Relaxed structures: Cd5SSe4

In Cd5SSe4, one Cd atom in 15 (site 1 of 5) was replaced by Al, Zn or Ga. All runs used one cell of 30 atoms, in which the atoms and the lattice relaxed.

Cd5SSe4 (Cm), relaxed in r2SCAN (VASP):
{"group": "Cm", "cell": {"a": 14.275, "b": 4.305, "c": 10.542, "beta": 119.56}, "sites": [["Cd", "2a", 0.102, 0.5, 0.3984], ["Cd", "2a", 0.1927, 0, 0.7982], ["Cd", "2a", 0.3018, 0.5, 0.2024], ["Cd", "2a", 0.4059, 0, 0.6104], ["Cd", "2a", 0.4975, 0.5, 0.9903], ["S", "2a", 0.4987, 0.5, 0.7487], ["Se", "2a", 0.0984, 0.5, 0.1446], ["Se", "2a", 0.2025, 0, 0.5528], ["Se", "2a", 0.2978, 0.5, 0.9481], ["Se", "2a", 0.4027, 0, 0.356]]}

Cd5SSe4 (Cm), relaxed in PBEsol (VASP):
{"group": "Cm", "cell": {"a": 14.158, "b": 4.27, "c": 10.458, "beta": 119.54}, "sites": [["Cd", "2a", 0.102, 0.5, 0.3985], ["Cd", "2a", 0.1926, 0, 0.7983], ["Cd", "2a", 0.3017, 0.5, 0.2024], ["Cd", "2a", 0.406, 0, 0.6106], ["Cd", "2a", 0.4976, 0.5, 0.9901], ["S", "2a", 0.4986, 0.5, 0.7486], ["Se", "2a", 0.0984, 0.5, 0.1445], ["Se", "2a", 0.2025, 0, 0.5529], ["Se", "2a", 0.2979, 0.5, 0.9481], ["Se", "2a", 0.4026, 0, 0.356]]}

Al substituting for Cd (site 1 of 5) in Cd5SSe4 (Cm), 1 in 15, relaxed in r2SCAN (VASP):
30
Lattice="7.1151 -6.4454 -0.0155 7.1151 6.4454 -0.0155 -5.1947 0 9.1884" pbc="T T T"
Cd 7.098 -2.161 0.093
Al -0.02 0 0.089
Cd 7.098 2.161 0.093
Se 9.728 -2.167 0.433
Se 9.728 2.167 0.433
Se 2.377 0 0.456
Cd 10.464 0 1.772
Cd 3.242 -2.15 1.891
Cd 3.242 2.15 1.891
S -1.151 0 2.076
S 5.768 -2.126 2.263
S 5.768 2.126 2.263
Cd 6.432 -4.271 3.503
Cd 6.455 0 3.547
Cd 6.432 4.271 3.503
Se 9.074 0 4.05
Se 1.892 -2.173 4.167
Se 1.892 2.173 4.167
Cd 2.589 -4.342 5.546
Cd 2.589 4.342 5.546
Cd 2.523 0 5.556
Se 5.217 -4.289 5.881
Se 5.165 0 5.879
Se 5.217 4.289 5.881
Cd 5.819 -2.125 7.301
Cd -1.376 0 7.337
Cd 5.819 2.125 7.301
Se 1.229 0 7.88
Se 1.342 -4.474 7.96
Se 1.342 4.474 7.96

Al substituting for Cd (site 1 of 5) in Cd5SSe4 (Cm), 1 in 15, relaxed in PBEsol (VASP):
30
Lattice="7.0581 -6.397 -0.0164 7.0581 6.397 -0.0164 -5.1542 0 9.1187" pbc="T T T"
Cd 7.04 -2.142 0.092
Al -0.023 0 0.091
Cd 7.04 2.142 0.092
Se 9.651 -2.151 0.43
Se 9.651 2.151 0.43
Se 2.381 0 0.456
Cd 10.378 0 1.757
Cd 3.22 -2.134 1.876
Cd 3.22 2.134 1.876
S -1.156 0 2.086
S 5.726 -2.11 2.247
S 5.726 2.11 2.247
Cd 6.38 -4.239 3.476
Cd 6.402 0 3.516
Cd 6.38 4.239 3.476
Se 8.999 0 4.019
Se 1.876 -2.156 4.134
Se 1.876 2.156 4.134
Cd 2.568 -4.308 5.502
Cd 2.503 0 5.512
Cd 2.568 4.308 5.502
Se 5.173 -4.258 5.834
Se 5.123 0 5.83
Se 5.173 4.258 5.834
Cd 5.767 -2.11 7.244
Cd 5.767 2.11 7.244
Cd -1.364 0 7.28
Se 1.22 0 7.817
Se 1.324 -4.421 7.887
Se 1.324 4.421 7.887

Zn substituting for Cd (site 1 of 5) in Cd5SSe4 (Cm), 1 in 15, relaxed in r2SCAN (VASP):
30
Lattice="7.0965 -6.4238 0.0002 7.0965 6.4238 0.0002 -5.1608 0 9.1177" pbc="T T T"
Cd 7.077 -2.176 0.079
Zn -0.038 0 0.095
Cd 7.077 2.176 0.079
Se 9.702 -2.15 0.46
Se 2.422 0 0.465
Se 9.702 2.15 0.46
Cd 3.271 -2.113 1.84
Cd 10.461 0 1.8
Cd 3.271 2.113 1.84
S -1.193 0 2.144
S 5.786 -2.133 2.278
S 5.786 2.133 2.278
Cd 6.423 -4.295 3.502
Cd 6.445 0 3.541
Cd 6.423 4.295 3.502
Se 1.906 -2.164 4.115
Se 9.05 0 4.057
Se 1.906 2.164 4.115
Cd 2.562 -4.309 5.533
Cd 2.523 0 5.508
Cd 2.562 4.309 5.533
Se 5.19 -4.279 5.861
Se 5.154 0 5.861
Se 5.19 4.279 5.861
Cd 5.843 -2.128 7.27
Cd -1.356 0 7.312
Cd 5.843 2.128 7.27
Se 1.25 0 7.829
Se 1.331 -4.414 7.884
Se 1.331 4.414 7.884

Zn substituting for Cd (site 1 of 5) in Cd5SSe4 (Cm), 1 in 15, relaxed in PBEsol (VASP):
30
Lattice="7.0409 -6.3738 -0.0003 7.0409 6.3738 -0.0003 -5.121 0 9.0472" pbc="T T T"
Cd 7.017 -2.157 0.078
Zn -0.029 0 0.104
Cd 7.017 2.157 0.078
Se 9.623 -2.132 0.455
Se 2.414 0 0.462
Se 9.623 2.132 0.455
Cd 3.249 -2.101 1.825
Cd 10.381 0 1.786
Cd 3.249 2.101 1.825
S -1.186 0 2.135
S 5.741 -2.117 2.26
S 5.741 2.117 2.26
Cd 6.371 -4.261 3.475
Cd 6.393 0 3.509
Cd 6.371 4.261 3.475
Se 8.977 0 4.024
Se 1.89 -2.147 4.081
Se 1.89 2.147 4.081
Cd 2.539 -4.275 5.49
Cd 2.504 0 5.462
Cd 2.539 4.275 5.49
Se 5.148 -4.244 5.815
Se 5.114 0 5.813
Se 5.148 4.244 5.815
Cd 5.797 -2.11 7.214
Cd 5.797 2.11 7.214
Cd -1.345 0 7.251
Se 1.321 -4.379 7.823
Se 1.24 0 7.765
Se 1.321 4.379 7.823

Ga substituting for Cd (site 1 of 5) in Cd5SSe4 (Cm), 1 in 15, relaxed in r2SCAN (VASP):
30
Lattice="7.1242 -6.459 0.0127 7.1242 6.459 0.0127 -5.1649 0 9.1444" pbc="T T T"
Cd 7.109 -2.155 0.101
Ga -0.019 0 0.077
Cd 7.109 2.155 0.101
Se 9.742 -2.163 0.483
Se 2.477 0 0.485
Se 9.742 2.163 0.483
Cd 10.48 0 1.824
Cd 3.313 -2.149 1.865
Cd 3.313 2.149 1.865
S -1.202 0 2.165
S 5.828 -2.147 2.309
S 5.828 2.147 2.309
Cd 6.459 -4.305 3.548
Cd 6.459 4.305 3.548
Cd 6.467 0 3.573
Se 1.922 -2.159 4.127
Se 9.079 0 4.091
Se 1.922 2.159 4.127
Cd 2.569 -4.323 5.527
Cd 2.56 0 5.531
Cd 2.569 4.323 5.527
Se 5.198 -4.313 5.894
Se 5.192 0 5.91
Se 5.198 4.313 5.894
Cd 5.849 -2.156 7.299
Cd -1.33 0 7.314
Cd 5.849 2.156 7.299
Se 1.271 0 7.848
Se 1.336 -4.402 7.91
Se 1.336 4.402 7.91

Ga substituting for Cd (site 1 of 5) in Cd5SSe4 (Cm), 1 in 15, relaxed in PBEsol (VASP):
30
Lattice="7.0648 -6.4099 0.012 7.0648 6.4099 0.012 -5.1225 0 9.0741" pbc="T T T"
Cd 7.047 -2.136 0.104
Ga -0.024 0 0.077
Cd 7.047 2.136 0.104
Se 9.66 -2.147 0.478
Se 2.461 0 0.485
Se 9.66 2.147 0.478
Cd 10.396 0 1.806
Cd 3.284 -2.136 1.851
Cd 3.284 2.136 1.851
S -1.195 0 2.161
S 5.778 -2.13 2.293
S 5.778 2.13 2.293
Cd 6.407 -4.269 3.518
Cd 6.412 0 3.542
Cd 6.407 4.269 3.518
Se 1.908 -2.144 4.096
Se 9.005 0 4.055
Se 1.908 2.144 4.096
Cd 2.549 -4.293 5.483
Cd 2.538 0 5.489
Cd 2.549 4.293 5.483
Se 5.156 -4.281 5.847
Se 5.156 4.281 5.847
Se 5.149 0 5.862
Cd 5.798 -2.14 7.24
Cd 5.798 2.14 7.24
Cd -1.322 0 7.26
Se 1.323 -4.36 7.845
Se 1.258 0 7.788
Se 1.323 4.36 7.845
